Mg3CuGa3Ge2 (P-62m)

This crystal was derived from Mg3IrGa3Ge2 (P-62m) by replacing Ir by Cu.

Method
Our DFT code relaxed the cell in r2SCAN, with our DFT code's soft PAW datasets, plane waves to 500 eV, Gaussian smearing of 0.1 eV. A copy was also relaxed with PBEsol (our DFT code), the machine-learned potential MACE-MPA-0 and rVV10 (VASP).

Computing times, on virtual CPUs of a shared AMD EPYC server
Method | k-points | One run
r2SCAN (our DFT code) | 5×5×8 | 52 s on 1 CPU
PBEsol (our DFT code) | 5×5×8 | 25 s on 1 CPU
rVV10 (VASP) | 5×5×8 | not given
r2SCAN+SOC (our DFT code) | 5×5×8 | 77 s on 1 CPU
HSE06 (our DFT code) | 5×5×8 | 50 s on 6 CPUs
MACE-MPA-0 | n/a | under 1 s on 1 CPU
One run is the wall time to compute the 9-atom cell from scratch, at fixed geometry with those k-points, plus any analysis of its bands, orbitals and charges, which differs between methods.

The resistivity is only the part that phonons cause in a perfect, ordered crystal, by the Boltzmann equation with harmonic phonons and no thermal expansion. In tests, half of 74 compounds measured 1.1 to 2 times r2SCAN's value, or 1.2 to 2.1 times PBEsol's, in part from their defects. A quarter measured more, carbides often several times as much, and a few about a third less than was computed. The mean over directions is the inverse of the mean conductivity, and is near a polycrystal's value. The density of states is a broadened average over interpolated bands, and can be 20% or more from the value at the Fermi level itself.

Structure
Hexagonal, P-62m (No. 189), with a = 6.702 Å, c = 4.013 Å
Mg 3f (0, 0.4001, 0)
Ga 3g (0, 0.7599, 1/2)
Ge 2d (1/3, 2/3, 1/2)
Cu 1a (0, 0, 0)

Properties
Property | r2SCAN | PBEsol | MACE-MPA-0 | rVV10
Formation energy (eV/atom) | −0.142 | −0.168 | −0.150 | −0.089
Volume per atom (Å³) | 17.35 | 17.32 | 17.99 | 18.74
Resistivity from phonons at 300 K (mean over directions), in μΩ cm | 17.9 | 16.4 | n/a | n/a
Bulk modulus (GPa) | n/a | 70 | 58 | n/a
Density of states at E_F (states/eV per atom) | 0.25 | 0.30 | n/a | 0.35
Highest phonon at Γ (cm⁻¹) | n/a | 237 | 206 | n/a

It has no band gap in r2SCAN. It has none in HSE06 either.

Stability
At 0 K, r2SCAN finds no imaginary vibration in a supercell of 108 atoms.